Trigonal LaScB6C6 from first principles

LaScB6C6 was derived from LaB3C3 (R3m; itself made from LaB6 by substitution) by replacing 50% of the La by Y in an ordered pattern, then replacing Y by Sc.

The geometry is from PBEsol (GPAW, 550 eV cutoff) under symmetry constraints. Values from the machine-learned potential MACE-MPA-0 follow a separate relaxation.

Computing times, on virtual CPUs of a shared server
Method | k-points | One run
PBEsol (GPAW) | 7×7×7 | 3.2 min on 2 CPUs
MACE-MPA-0 | n/a | 1 s on 1 CPU
One run is the wall time to compute the 14-atom cell from scratch, at fixed geometry with those k-points, plus any analysis of its bands, orbitals and charges, which differs between methods.

A machine-learned potential finds that this structure, once disturbed, distorts and gains at least 20 meV per atom. The density of states is a broadened average over interpolated bands, and can be 20% or more from the value at the Fermi level itself. The formation energy's elemental references include diamond-cubic C.

The crystal is trigonal (R3m). Its primitive cell in POSCAR format:
LaScB6C6
1.0
3.0021 -1.7333 4.237
0 -3.4666 -4.237
3.0021 1.7333 -4.237
B C Sc La
6 6 1 1
Direct
0.9018 0.469 0.0982
0.3954 0.9398 0.6046
0.531 0.0982 0.0982
0.0602 0.6046 0.6046
0.9018 0.0982 0.469
0.3954 0.6046 0.9398
0.5743 0.9964 0.4257
0.0714 0.4792 0.9286
0.0036 0.4257 0.4257
0.5208 0.9286 0.9286
0.5743 0.4257 0.9964
0.0714 0.9286 0.4792
0.9849 0.0151 0.0151
0.5139 0.4861 0.4861

At 0 K, MACE-MPA-0 finds it unstable, with imaginary vibration at the zone centre (down to 169i cm⁻¹).

Method | Formation energy (eV/atom) | Volume per atom (Å³) | Density of states within 0.4 eV of E_F (states/eV per atom)
PBEsol | −0.030 | 9.45 | 0.24
MACE-MPA-0 | −0.102 | 9.60 | n/a

It has no band gap in PBEsol.